Relaxed structures from a DFT study of interstitial B in AlP (F-43m)

They can include metastable forms and reference structures, such as a clean host or a free molecule. Learned potentials proposed many of the starting structures, and made any amorphous part.

A periodic cell (Al27BP27, charge -1, atomic moments summing to 0.7 μB), relaxed in r2SCAN:
55
Lattice="-8.2175 0 8.2175 0 8.2175 8.2175 -8.2175 8.2175 0" pbc="T T T"
Al -0.027 2.634 2.659
Al -5.479 2.742 2.741
Al -8.228 5.491 2.744
P -4.105 4.118 4.115
P -6.855 6.859 4.114
P -9.606 9.571 4.127
Al -5.467 5.497 5.487
Al -8.225 8.207 5.492
Al -2.691 8.218 5.526
Al -5.49 10.948 5.456
Al -10.944 10.974 5.494
Al -8.213 13.754 5.556
P -6.846 4.113 6.841
P -9.597 6.827 6.846
P -12.311 9.57 6.834
P -4.088 6.859 6.858
P -6.847 9.58 6.854
P -9.572 12.346 6.865
Al -5.557 2.64 8.185
Al -13.695 5.487 8.207
Al -8.218 5.465 8.221
Al -10.949 8.208 8.219
Al -5.476 8.206 8.227
Al -8.213 10.956 8.222
Al -10.87 13.768 8.22
Al -16.311 8.352 8.339
B -15.135 9.542 9.538
P -12.245 12.379 9.497
P -9.596 4.112 9.593
P -6.844 6.827 9.593
P -12.327 6.855 9.582
P -9.582 9.583 9.589
P -4.107 9.588 9.593
P -6.847 12.339 9.591
P -9.529 15.13 9.591
P -14.078 10.678 10.532
Al -13.795 8.233 10.86
Al -10.983 10.949 10.942
Al -13.712 13.609 10.937
Al -10.95 5.496 10.971
Al -8.211 8.206 10.96
Al -10.96 16.412 10.963
P -9.575 6.857 12.35
P -6.844 9.588 12.329
P -9.593 12.321 12.313
P -12.351 15.036 12.302
P -12.286 9.521 12.369
P -15.152 12.362 12.393
Al -8.226 10.96 13.697
Al -10.971 13.682 13.681
Al -13.691 16.412 13.693
P -9.55 9.6 15.104
P -12.338 12.321 15.06
P -15.062 15.123 15.117
Al -10.956 10.959 16.429

A periodic cell (Al27BP27, charge -1, atomic moments summing to 0.7 μB), relaxed in r2SCAN:
55
Lattice="-8.2175 0 8.2175 0 8.2175 8.2175 -8.2175 8.2175 0" pbc="T T T"
Al -5.405 2.769 2.728
Al -8.217 10.88 2.691
P -4.03 4.109 4.114
P -6.825 6.828 4.086
P -9.591 9.553 4.085
Al -8.207 8.186 5.438
Al -8.181 2.767 5.504
Al -5.449 5.447 5.465
Al -10.957 10.889 5.517
Al -13.568 8.239 5.56
P -9.528 6.777 6.767
P -4.108 6.87 6.81
P -6.862 9.584 6.809
P -9.572 12.372 6.779
P -6.798 4.104 6.881
P -12.133 9.463 6.998
Al -2.78 10.819 8.13
Al -8.183 11.035 8.149
Al -8.303 5.415 8.236
Al -2.74 5.493 8.168
Al -5.537 8.163 8.182
Al -13.613 10.888 8.174
Al -10.492 7.857 8.629
P -9.625 3.918 9.505
P -15.042 9.547 9.538
P -12.354 6.782 9.597
P -6.974 6.856 9.617
P -4.154 9.529 9.552
P -9.538 9.801 9.594
P -6.809 12.334 9.57
P -12.351 12.377 9.553
P -9.578 15.06 9.552
B -9.011 6.761 10.108
Al -10.89 5.417 10.826
Al -5.52 5.493 10.926
Al -13.687 8.185 10.923
Al -2.748 8.19 10.928
Al -10.985 11.037 10.943
Al -8.203 13.693 10.928
Al -8.152 8.527 10.983
P -9.507 6.861 12.151
P -12.313 9.58 12.27
P -15.081 12.294 12.267
P -9.56 12.33 12.319
P -12.336 15.048 12.306
P -6.714 9.661 12.411
Al -8.203 5.496 13.61
Al -10.944 8.156 13.6
Al -13.701 10.923 13.642
Al -10.956 13.675 13.665
P -9.573 9.53 14.975
P -12.328 12.284 15.019
P -15.037 15.048 15.01
Al -8.202 8.186 16.38
Al -13.679 13.677 16.393

A periodic cell (Al27BP27, charge -1, atomic moments summing to 0.8 μB), relaxed in r2SCAN:
55
Lattice="-8.2175 0 8.2175 0 8.2175 8.2175 -8.2175 8.2175 0" pbc="T T T"
Al -7.979 7.848 0.242
B -6.792 6.186 1.413
Al -5.633 7.922 2.596
Al -8.199 10.91 2.745
Al -2.804 0.036 2.785
Al -5.467 2.829 2.761
Al -8.337 5.555 2.871
P -4.097 4.177 4.128
P -9.599 9.602 4.144
P -6.923 6.846 4.27
Al -5.44 0.043 5.417
Al -5.447 10.885 5.443
Al -2.733 2.783 5.491
Al -5.5 5.483 5.54
Al -2.722 8.229 5.507
Al -8.237 8.256 5.573
P -12.297 9.604 6.844
P -6.844 4.072 6.88
P -9.578 6.829 6.868
P -4.126 6.865 6.881
P -6.854 9.642 6.902
P -9.59 12.396 6.852
Al -13.56 5.583 8.097
Al -8.208 5.454 8.239
Al -10.867 8.264 8.208
Al -13.699 10.912 8.242
Al -2.669 10.873 8.21
Al -8.218 11.054 8.227
Al -2.788 5.48 8.253
Al -5.486 8.238 8.25
P -12.167 6.858 9.525
P -9.566 4.069 9.603
P -6.841 6.841 9.604
P -15.049 9.562 9.61
P -9.54 9.647 9.593
P -4.136 9.637 9.619
P -12.337 12.288 9.604
P -6.852 12.432 9.617
P -9.739 15.052 9.682
Al -10.903 5.484 10.945
Al -8.195 8.239 10.958
Al -11.005 10.888 10.998
Al -13.694 13.671 10.97
P -9.565 6.867 12.32
P -12.393 9.442 12.269
P -6.83 9.642 12.308
P -15.057 12.286 12.327
P -12.322 15.044 12.341
P -9.614 12.239 12.384
Al -8.191 5.48 13.654
Al -10.951 13.664 13.716
Al -8.239 10.874 13.779
P -14.979 15.058 14.909
P -12.286 12.241 15.057
P -9.481 9.421 15.186

A periodic cell (Al27BP27, atomic moments summing to 0.4 μB), relaxed in r2SCAN:
55
Lattice="-8.2175 0 8.2175 0 8.2175 8.2175 -8.2175 8.2175 0" pbc="T T T"
Al -5.462 2.85 2.686
Al -8.229 5.498 2.731
Al -2.715 5.455 2.743
Al -5.464 8.176 2.732
Al -8.261 10.821 2.702
P -4.086 4.118 4.124
P -6.85 6.838 4.112
P -9.64 9.515 4.121
Al -8.211 13.58 5.425
Al -5.475 0.414 5.487
Al -8.274 2.85 5.499
Al -10.993 5.463 5.534
Al -5.476 5.475 5.485
Al -8.23 8.177 5.497
Al -2.745 8.18 5.474
Al -5.49 10.875 5.472
Al -10.925 10.971 5.497
P -6.836 4.117 6.876
P -9.597 6.823 6.882
P -4.103 6.832 6.857
P -6.865 9.547 6.863
P -9.553 12.284 6.899
P -12.22 9.628 6.956
Al -13.646 5.464 8.186
Al -8.218 5.455 8.245
Al -5.486 8.18 8.216
Al -2.739 10.916 8.222
Al -10.958 13.655 8.219
Al -10.834 8.23 8.346
Al -8.237 10.871 8.297
Al -13.68 10.968 8.253
P -15.058 9.516 9.541
P -6.864 12.387 9.539
P -9.587 4.061 9.592
P -12.296 6.823 9.582
P -6.783 6.768 9.572
P -4.152 9.588 9.586
P -12.277 12.282 9.624
P -9.609 15.08 9.571
P -9.408 9.46 9.772
Al -10.88 10.871 10.943
Al -2.827 8.204 10.958
Al -13.752 13.577 10.965
Al -7.69 7.792 11.487
P -12.316 9.549 12.314
P -6.868 9.845 12.311
P -15.106 12.162 12.29
P -9.638 12.388 12.316
P -9.604 6.77 12.394
P -12.484 15.001 12.423
B -6.236 6.759 12.942
P -14.976 15.003 14.914
P -9.593 9.587 15.028
P -12.338 12.258 15.06
Al -8.222 8.205 16.354

A periodic cell (Al27BP27, charge +2, atomic moments summing to 0.4 μB), relaxed in r2SCAN:
55
Lattice="-8.2175 0 8.2175 0 8.2175 8.2175 -8.2175 8.2175 0" pbc="T T T"
Al -5.521 5.507 0.057
Al -2.758 5.402 2.718
Al -8.269 5.473 2.809
Al -5.509 8.178 2.772
Al -8.232 10.878 2.773
P -4.103 4.036 4.106
P -9.607 9.523 4.146
P -6.863 6.821 4.156
Al -8.26 2.729 5.53
Al -5.505 5.404 5.457
Al -10.979 5.466 5.516
Al -13.732 8.21 5.534
Al -10.977 10.889 5.51
Al -5.437 10.947 5.539
Al -8.184 13.619 5.513
Al -8.241 8.118 5.551
P -3.941 6.697 6.699
P -6.865 4.093 6.888
P -9.64 6.825 6.909
P -12.356 9.569 6.892
P -9.567 12.247 6.854
Al -4.374 8.906 7.148
P -6.783 9.381 7.142
Al -8.237 5.474 8.219
Al -2.786 10.957 8.194
Al -10.998 8.208 8.267
Al -13.719 10.932 8.255
Al -8.251 10.973 8.341
Al -10.913 13.619 8.259
Al -8.239 16.393 8.263
B -5.977 8.446 8.737
P -4.387 9.383 9.547
P -9.592 4.029 9.597
P -12.338 6.828 9.637
P -6.808 6.932 9.559
P -15.081 9.55 9.613
P -9.625 9.575 9.636
P -12.347 12.311 9.612
P -6.885 12.357 9.64
P -9.621 15.038 9.623
Al -8.214 8.23 10.966
Al -10.989 10.947 11.008
Al -5.588 10.976 11.01
Al -13.682 13.687 10.988
Al -11.012 16.334 11.006
P -9.464 6.703 12.217
P -15.059 12.248 12.35
P -12.322 9.508 12.393
P -6.887 9.577 12.38
P -9.627 12.309 12.38
P -12.377 15.04 12.396
Al -10.778 8.041 13.529
P -9.649 9.508 15.082
P -12.371 12.355 15.121
P -15.102 15.046 15.09

A periodic cell (Al27BP27, charge +1), relaxed in r2SCAN:
55
Lattice="-8.2175 0 8.2175 0 8.2175 8.2175 -8.2175 8.2175 0" pbc="T T T"
Al -5.477 5.486 0.007
Al -2.6 0.149 2.624
Al -5.479 2.759 2.736
Al -8.208 5.485 2.736
Al -2.746 5.469 2.729
Al -5.488 8.211 2.728
P -4.11 4.11 4.105
P -6.85 6.849 4.104
P -9.525 9.646 4.11
P -11.714 7.505 4.711
Al -2.736 2.762 5.478
Al -5.487 5.469 5.469
Al -0.026 5.467 5.454
Al -8.188 8.221 5.479
Al -2.751 8.208 5.464
Al -5.488 10.931 5.46
Al -5.585 0.145 5.615
Al -10.839 5.386 5.597
P -6.859 4.101 6.831
P -4.119 6.843 6.83
P -9.527 6.857 6.906
P -12.32 9.646 6.908
P -6.841 9.589 6.861
P -9.585 12.332 6.853
Al -5.513 2.74 8.223
Al -8.205 5.445 8.229
Al -2.764 5.471 8.194
Al -10.953 8.221 8.245
Al -5.478 8.195 8.204
Al -0.014 8.205 8.197
Al -8.217 10.957 8.217
P -12.319 12.275 9.536
P -9.604 4.099 9.572
P -12.328 6.85 9.585
P -6.87 6.848 9.563
P -15.081 9.569 9.57
P -9.574 9.591 9.594
P -4.131 9.598 9.57
P -6.852 12.334 9.579
P -9.598 15.046 9.57
Al -5.633 5.267 10.81
Al -8.211 2.741 10.92
Al -10.973 10.934 10.949
Al -8.229 8.195 10.955
B -12.67 14.627 12
P -9.602 6.843 12.314
P -12.337 9.576 12.314
P -6.859 9.596 12.303
P -15.12 12.271 12.335
P -9.597 12.327 12.3
Al -8.234 10.952 13.688
P -9.6 9.58 15.049
P -12.355 12.325 15.052
P -15.079 15.041 15.05
Al -10.963 10.952 16.412

A periodic cell (Al27BP27, charge +3), relaxed in HSE06:
55
Lattice="-8.2175 0 8.2175 0 8.2175 8.2175 -8.2175 8.2175 0" pbc="T T T"
Al -0.132 2.832 2.818
Al -2.714 5.412 2.82
Al -5.519 8.211 2.952
P -4.182 4.136 4.081
P -9.598 9.551 4.071
P -6.922 6.815 4.153
Al -5.431 0.107 5.419
Al -2.689 2.82 5.385
Al -0.13 5.41 5.399
Al -5.522 5.475 5.509
Al -8.261 8.211 5.51
Al -2.816 8.214 5.505
Al -5.529 10.928 5.504
P -12.274 9.693 6.744
P -6.91 4.106 6.85
P -9.646 6.843 6.853
P -4.161 6.846 6.852
P -6.891 9.576 6.852
P -9.604 12.358 6.876
Al -5.428 2.799 8.113
Al -10.948 8.322 8.117
Al -8.237 5.514 8.205
Al -2.821 5.473 8.217
Al -5.521 8.213 8.213
Al -0.265 8.212 8.213
Al -8.256 10.925 8.21
Al -2.812 10.928 8.22
Al -5.515 13.483 8.207
B -14.168 7.832 8.638
P -12.552 6.988 9.425
P -9.638 4.127 9.534
P -14.988 9.406 9.462
P -6.888 6.862 9.577
P -9.637 9.594 9.591
P -4.161 9.578 9.582
P -12.385 12.32 9.599
P -6.918 12.289 9.608
P -9.684 15.031 9.614
Al -5.518 5.512 10.927
Al -8.232 8.238 10.92
Al -5.519 10.927 10.947
Al -10.982 10.979 10.942
Al -2.82 8.212 10.952
Al -8.265 13.691 10.955
P -9.63 6.915 12.318
P -12.333 9.629 12.343
P -6.904 9.596 12.325
P -15.064 12.338 12.325
P -9.627 12.339 12.314
P -12.385 15.063 12.334
Al -8.254 10.98 13.67
Al -10.985 13.711 13.671
P -9.654 9.629 15.022
P -12.33 12.304 15.021
P -14.957 15.203 15.249

A periodic cell (Al27BP27, charge +2, net moment 1 μB), relaxed in HSE06:
55
Lattice="-8.2175 0 8.2175 0 8.2175 8.2175 -8.2175 8.2175 0" pbc="T T T"
Al -5.554 5.551 0.048
Al -0.051 0.045 0.057
Al -8.185 5.466 2.741
Al -5.479 8.185 2.744
Al -5.476 2.747 2.752
Al -2.752 5.485 2.755
P -4.102 4.106 4.105
P -6.841 6.836 4.116
P -9.582 9.585 4.122
Al -5.544 0.038 5.548
Al -8.186 2.726 5.479
Al -2.748 2.746 5.478
Al -10.784 5.454 5.462
Al -5.47 5.462 5.476
Al -8.203 8.197 5.473
Al -2.739 8.186 5.483
Al -5.467 10.78 5.472
Al -0.043 5.55 5.556
P -6.842 4.105 6.846
P -4.111 6.837 6.845
P -12.312 9.581 6.842
P -9.583 12.314 6.841
P -9.576 6.864 6.87
P -6.871 9.566 6.874
Al -10.914 2.701 8.216
Al -5.473 2.726 8.188
Al -8.2 5.467 8.203
Al -2.736 5.465 8.188
Al -10.963 8.227 8.233
Al -5.469 8.196 8.205
Al -8.228 10.961 8.232
P -12.295 12.289 9.546
P -9.586 4.133 9.588
P -12.32 6.85 9.589
P -6.868 6.865 9.579
P -15.036 9.596 9.6
P -9.587 9.588 9.59
P -4.122 9.585 9.584
P -6.84 12.315 9.588
P -9.594 15.029 9.597
Al -5.457 5.455 10.785
Al -16.428 10.919 10.915
Al -10.911 16.424 10.912
Al -8.231 8.228 10.967
Al -10.956 10.948 10.961
P -9.585 6.849 12.322
P -12.301 9.547 12.306
P -6.841 9.582 12.316
P -9.543 12.29 12.299
P -12.441 14.942 12.449
P -14.928 12.454 12.483
B -13.118 13.146 13.113
P -12.481 12.46 14.928
P -9.598 9.596 15.042
P -15.126 15.132 15.129

A periodic cell (Al27BP27, charge +1), relaxed in HSE06:
55
Lattice="-8.2175 0 8.2175 0 8.2175 8.2175 -8.2175 8.2175 0" pbc="T T T"
Al -2.762 5.474 2.732
Al -0.122 2.888 2.88
Al -5.357 8.117 2.861
P -4.126 4.102 4.095
P -6.878 6.846 4.101
P -9.607 9.562 4.1
Al -2.76 2.726 5.463
Al -5.485 5.474 5.462
Al -0.039 5.482 5.487
Al -8.22 8.225 5.491
Al -2.724 8.187 5.495
Al -5.48 10.957 5.503
P -6.874 4.12 6.834
P -4.124 6.841 6.837
P -9.595 6.855 6.844
P -12.341 9.559 6.831
P -6.851 9.589 6.848
P -9.605 12.307 6.832
Al -5.336 2.889 8.104
Al -0.142 8.013 8.072
Al -8.219 5.499 8.219
Al -2.731 5.482 8.183
Al -10.948 8.225 8.219
Al -5.487 8.208 8.21
Al -2.755 10.932 8.215
Al -8.229 10.951 8.208
Al -5.498 13.668 8.206
B -15.383 9.159 9.254
P -9.607 4.12 9.561
P -12.34 6.844 9.555
P -6.851 6.85 9.587
P -9.589 9.59 9.586
P -4.126 9.583 9.577
P -6.86 12.315 9.577
P -12.265 12.387 9.591
P -9.634 15.017 9.596
P -14.451 10.255 10.207
Al -2.766 8.207 10.931
Al -5.492 10.947 10.945
Al -8.227 13.67 10.941
Al -5.481 5.495 10.957
Al -8.228 8.208 10.951
Al -10.935 10.957 10.959
P -9.603 6.839 12.31
P -6.86 9.583 12.311
P -9.585 12.328 12.337
P -12.324 15.066 12.326
P -12.269 9.592 12.387
P -15.069 12.384 12.388
Al -5.504 8.204 13.666
Al -8.22 10.935 13.682
Al -10.958 13.695 13.696
P -9.605 9.589 15.046
P -15.057 15.014 15.014
P -12.316 12.326 15.068

A periodic cell (Al27BP27, net moment 1 μB), relaxed in HSE06:
55
Lattice="-8.2175 0 8.2175 0 8.2175 8.2175 -8.2175 8.2175 0" pbc="T T T"
Al -0.051 0.03 0.048
B -2.084 1.562 2.058
Al -5.502 2.8 2.821
P -9.775 9.659 4.037
P -4.106 4.212 4.1
P -6.857 6.889 4.063
Al -8.226 8.277 5.383
Al -5.531 0.008 5.53
Al -8.213 2.782 5.503
Al -2.824 2.807 5.501
Al -5.482 5.555 5.477
Al -10.972 5.438 5.553
P -6.851 4.197 6.844
P -4.065 6.886 6.848
P -9.604 6.956 6.769
P -6.828 9.619 6.825
P -9.57 12.328 6.813
P -12.366 9.626 6.856
Al -5.507 2.787 8.211
Al -13.662 5.485 8.198
Al -8.149 5.696 8.15
Al -10.963 8.271 8.207
Al -5.386 8.27 8.22
Al -8.211 10.967 8.208
Al -10.969 13.639 8.186
Al -10.712 2.749 8.412
P -9.529 4.441 9.536
P -12.355 6.923 9.568
P -6.775 6.96 9.601
P -15.081 9.629 9.557
P -9.59 9.625 9.587
P -12.351 12.346 9.598
P -6.815 12.325 9.569
P -9.558 14.932 9.554
P -4.052 9.635 9.776
Al -8.409 2.753 10.72
Al -13.706 8.292 10.939
Al -5.551 5.445 10.97
Al -10.961 5.62 10.959
Al -8.213 8.269 10.963
Al -10.965 10.983 10.964
Al -8.187 13.639 10.965
Al -10.978 16.095 10.976
P -12.341 9.637 12.337
P -15.163 12.265 12.26
P -9.599 12.347 12.349
P -9.572 6.919 12.355
P -6.858 9.622 12.362
P -12.411 14.99 12.414
Al -8.195 5.486 13.662
Al -10.942 8.292 13.701
Al -13.693 11.04 13.695
P -9.559 9.626 15.075
P -15.103 15.066 15.104
P -12.258 12.257 15.175

A periodic cell (Al27BP27, charge -1, net moment 2 μB), relaxed in HSE06:
55
Lattice="-8.2175 0 8.2175 0 8.2175 8.2175 -8.2175 8.2175 0" pbc="T T T"
Al -2.732 2.745 0.017
Al -5.499 5.494 0.02
Al -8.219 8.252 0.109
Al -5.593 8.253 2.733
Al -5.489 2.745 2.762
Al -10.984 8.209 2.777
Al -8.246 10.851 2.765
P -4.11 4.134 4.106
P -6.887 6.843 4.135
P -9.616 9.566 4.139
Al -2.671 2.782 5.413
Al -8.217 2.737 5.507
Al -5.483 5.517 5.457
Al -13.722 8.23 5.55
Al -8.255 8.205 5.505
P -12.189 9.625 6.714
P -6.868 4.19 6.821
P -6.864 9.599 6.846
P -9.629 6.846 6.885
P -4.12 6.87 6.855
P -9.585 12.352 6.852
Al -5.23 2.978 7.97
Al -8.243 5.488 8.249
Al -2.719 5.52 8.221
Al -11.016 8.231 8.243
Al -5.489 8.239 8.226
Al -8.236 10.96 8.224
P -14.214 9.21 8.712
P -9.571 4.089 9.617
P -12.344 6.833 9.639
P -6.852 6.861 9.596
P -9.607 9.595 9.599
P -4.116 9.599 9.607
P -6.868 12.323 9.604
P -12.297 12.407 9.605
P -9.615 15.062 9.628
B -15.484 9.361 10.01
Al -10.949 5.472 10.943
Al -5.506 5.485 10.986
Al -8.23 8.224 10.971
Al -10.988 10.953 10.959
Al -8.242 13.685 10.981
P -9.595 6.854 12.336
P -12.362 9.583 12.314
P -15.098 12.303 12.307
P -9.608 12.309 12.346
P -6.857 9.59 12.35
P -12.365 15.069 12.367
Al -10.962 8.236 13.699
Al -13.709 10.969 13.687
Al -16.422 13.684 13.689
Al -10.981 13.685 13.716
P -9.576 9.586 15.095
P -12.35 12.323 15.093
P -15.125 15.048 15.086

A periodic cell (Al27BP27, charge -2, net moment 1 μB), relaxed in HSE06:
55
Lattice="-8.2175 0 8.2175 0 8.2175 8.2175 -8.2175 8.2175 0" pbc="T T T"
Al -2.78 5.5 2.726
Al -0.269 3.017 3.075
P -4.144 4.115 4.09
P -6.838 6.87 4.057
P -9.683 9.535 4.128
Al -8.238 8.181 5.443
Al -2.755 2.747 5.46
Al -5.5 5.495 5.473
Al -0.114 5.7 5.689
P -12.276 9.528 6.727
P -6.813 4.071 6.844
P -9.607 6.768 6.792
P -4.083 6.842 6.837
P -6.861 9.559 6.777
P -9.615 12.337 6.863
Al -8.225 5.42 8.193
Al -10.953 8.169 8.152
Al -5.511 8.168 8.181
Al -13.674 10.782 8.161
Al -8.208 10.935 8.166
Al -2.787 10.944 8.162
Al -10.917 13.712 8.244
Al -16.206 8.365 8.401
B -14.747 9.458 9.357
P -12.324 6.818 9.53
P -9.557 9.53 9.531
P -12.265 12.269 9.48
P -6.85 12.321 9.55
P -9.669 4.12 9.573
P -6.844 6.756 9.57
P -4.141 9.556 9.553
P -9.538 15.123 9.575
Al -13.738 8.253 10.822
P -14.599 10.678 10.763
Al -2.803 8.142 10.938
Al -8.201 8.159 10.931
Al -10.941 10.899 10.899
Al -5.499 10.931 10.931
Al -13.835 13.348 10.879
Al -8.223 13.696 10.936
P -12.412 14.909 12.203
P -9.626 6.879 12.328
P -12.238 9.5 12.303
P -6.85 9.55 12.312
P -9.575 12.283 12.285
P -15.26 12.612 12.612
Al -13.844 10.873 13.4
Al -11.01 13.627 13.635
Al -13.667 16.346 13.627
Al -10.904 8.253 13.74
Al -8.213 10.936 13.703
P -12.411 12.228 14.944
P -9.515 9.576 15.147
P -15.042 15.164 15.15
Al -13.677 13.654 16.359

A periodic cell (Al27BP27, charge -3), relaxed in HSE06:
55
Lattice="-8.2175 0 8.2175 0 8.2175 8.2175 -8.2175 8.2175 0" pbc="T T T"
Al -8.211 5.497 2.721
Al -2.754 5.477 2.731
Al -0.342 3.178 3.174
P -6.783 6.875 4.031
P -4.136 4.101 4.093
P -9.674 9.556 4.114
Al -8.223 8.17 5.404
Al -8.206 2.713 5.498
Al -2.748 2.736 5.47
Al -5.506 5.478 5.478
Al -0.153 5.786 5.789
P -12.264 9.505 6.727
P -6.857 9.563 6.733
P -9.58 6.743 6.76
P -4.085 6.838 6.839
P -6.78 4.03 6.87
P -9.636 12.35 6.889
Al -10.93 8.132 8.133
Al -8.196 10.933 8.142
Al -8.215 5.394 8.19
Al -5.527 8.165 8.166
Al -13.617 10.724 8.224
Al -10.919 13.731 8.278
Al -16.163 8.489 8.488
P -12.266 6.733 9.496
B -14.661 9.474 9.463
P -9.537 9.512 9.509
P -4.143 9.543 9.544
P -12.244 12.276 9.498
P -6.847 12.324 9.541
P -9.692 4.112 9.55
P -6.845 6.738 9.572
P -9.524 15.159 9.584
Al -13.626 8.224 10.724
P -14.739 10.789 10.785
Al -8.199 8.141 10.934
Al -10.922 10.882 10.884
Al -5.496 10.926 10.921
Al -13.94 13.217 10.87
Al -11.034 16.351 10.962
P -12.456 14.871 12.178
P -9.635 6.888 12.347
P -12.221 9.478 12.268
P -6.843 9.542 12.31
P -9.557 12.274 12.277
P -15.325 12.703 12.736
Al -13.922 10.851 13.22
Al -11.02 13.622 13.607
Al -13.667 16.322 13.63
Al -10.92 8.267 13.735
P -12.441 12.203 14.865
P -9.527 9.58 15.155
P -15.046 15.234 15.223
Al -11.039 10.956 16.346
Al -13.67 13.634 16.315

A periodic cell (Al27BP27, charge -1), relaxed in HSE06:
55
Lattice="-8.2175 0 8.2175 0 8.2175 8.2175 -8.2175 8.2175 0" pbc="T T T"
Al -0.109 2.668 2.678
Al -8.213 5.494 2.75
Al -2.738 5.484 2.764
P -4.1 4.095 4.119
P -6.825 6.841 4.119
P -9.613 9.53 4.134
Al -5.455 5.485 5.482
Al -8.207 8.168 5.498
Al -10.943 10.949 5.492
Al -5.492 10.932 5.468
Al -8.248 13.768 5.601
P -6.849 4.1 6.801
P -12.3 9.532 6.823
P -9.581 6.791 6.856
P -4.078 6.855 6.854
P -6.84 9.552 6.861
P -9.559 12.31 6.878
Al -5.538 2.667 8.118
Al -8.195 5.418 8.239
Al -13.686 5.494 8.22
Al -10.938 8.169 8.228
Al -5.47 8.187 8.233
Al -8.192 10.929 8.241
Al -10.833 13.767 8.191
Al -16.26 8.471 8.393
P -12.186 12.327 9.479
P -9.636 4.104 9.583
P -12.316 6.839 9.61
P -6.848 6.819 9.589
P -9.571 9.553 9.593
P -4.101 9.573 9.592
P -6.837 12.333 9.597
P -9.493 15.157 9.584
B -14.98 9.622 9.673
P -14.237 11.192 10.429
Al -13.794 8.263 10.856
Al -10.963 10.932 10.942
Al -13.766 13.545 10.886
Al -8.203 8.189 10.966
Al -5.476 10.941 10.96
Al -10.976 16.379 10.964
P -12.337 9.544 12.312
P -6.843 9.573 12.336
P -9.595 12.322 12.304
P -12.38 14.986 12.272
P -9.583 6.856 12.356
P -15.175 12.329 12.468
Al -10.955 8.242 13.697
Al -8.244 10.947 13.682
Al -10.976 13.676 13.675
Al -13.686 16.38 13.677
P -9.563 9.584 15.092
P -12.35 12.322 15.054
P -15.069 15.156 15.157
Al -10.973 10.948 16.407

A periodic cell (Al27BP27, charge +3), relaxed in DD-RSH-CAM:
55
Lattice="-8.2175 0 8.2175 0 8.2175 8.2175 -8.2175 8.2175 0" pbc="T T T"
Al -0.134 2.833 2.819
Al -2.713 5.41 2.822
Al -5.519 8.211 2.951
P -4.183 4.135 4.082
P -9.598 9.55 4.072
P -6.922 6.815 4.154
Al -5.431 0.106 5.419
Al -2.689 2.82 5.385
Al -0.132 5.409 5.397
Al -5.522 5.475 5.509
Al -8.26 8.211 5.511
Al -2.816 8.214 5.506
Al -5.529 10.927 5.504
P -12.274 9.693 6.744
P -6.91 4.106 6.849
P -9.646 6.843 6.852
P -4.161 6.846 6.852
P -6.891 9.576 6.852
P -9.604 12.357 6.877
Al -5.429 2.799 8.114
Al -10.948 8.322 8.117
Al -8.237 5.514 8.205
Al -2.821 5.473 8.217
Al -5.521 8.213 8.213
Al -0.264 8.212 8.213
Al -8.255 10.925 8.21
Al -2.812 10.927 8.22
Al -5.514 13.483 8.207
B -14.168 7.833 8.637
P -12.55 6.988 9.425
P -9.639 4.127 9.532
P -14.988 9.407 9.463
P -6.888 6.862 9.576
P -9.637 9.594 9.591
P -4.162 9.578 9.582
P -12.385 12.32 9.599
P -6.918 12.289 9.608
P -9.684 15.03 9.614
Al -5.518 5.512 10.927
Al -8.231 8.238 10.919
Al -5.519 10.927 10.947
Al -10.982 10.979 10.941
Al -2.82 8.211 10.952
Al -8.264 13.691 10.955
P -9.63 6.917 12.318
P -12.333 9.63 12.344
P -6.904 9.596 12.324
P -15.062 12.338 12.325
P -9.627 12.339 12.314
P -12.385 15.063 12.333
Al -8.254 10.98 13.669
Al -10.985 13.711 13.671
P -9.654 9.63 15.021
P -12.329 12.303 15.02
P -14.957 15.203 15.248

A periodic cell (Al27BP27, charge +2, net moment 1 μB), relaxed in DD-RSH-CAM:
55
Lattice="-8.2175 0 8.2175 0 8.2175 8.2175 -8.2175 8.2175 0" pbc="T T T"
Al -5.554 5.551 0.048
Al -0.051 0.045 0.057
Al -8.185 5.466 2.741
Al -5.479 8.185 2.745
Al -5.476 2.747 2.752
Al -2.752 5.485 2.755
P -4.102 4.107 4.105
P -6.841 6.836 4.117
P -9.582 9.585 4.123
Al -5.543 0.038 5.547
Al -8.186 2.726 5.479
Al -2.748 2.746 5.478
Al -10.783 5.454 5.462
Al -5.47 5.462 5.476
Al -8.203 8.196 5.473
Al -2.739 8.186 5.483
Al -5.468 10.78 5.473
Al -0.043 5.55 5.556
P -6.842 4.105 6.845
P -4.111 6.837 6.845
P -12.312 9.581 6.842
P -9.584 12.314 6.841
P -9.575 6.865 6.871
P -6.871 9.566 6.874
Al -10.912 2.7 8.217
Al -5.473 2.726 8.188
Al -8.199 5.467 8.202
Al -2.736 5.464 8.188
Al -10.963 8.227 8.234
Al -5.469 8.195 8.205
Al -8.228 10.961 8.232
P -12.295 12.289 9.545
P -9.586 4.135 9.588
P -12.32 6.851 9.589
P -6.869 6.866 9.579
P -15.035 9.596 9.6
P -9.587 9.589 9.59
P -4.123 9.585 9.584
P -6.84 12.315 9.588
P -9.593 15.028 9.597
Al -5.457 5.455 10.784
Al -16.429 10.918 10.914
Al -10.91 16.425 10.911
Al -8.231 8.228 10.967
Al -10.957 10.948 10.961
P -9.585 6.85 12.322
P -12.301 9.547 12.305
P -6.841 9.582 12.316
P -9.543 12.29 12.299
P -12.44 14.943 12.449
P -14.929 12.454 12.484
B -13.116 13.145 13.111
P -12.482 12.461 14.929
P -9.597 9.596 15.041
P -15.126 15.132 15.129
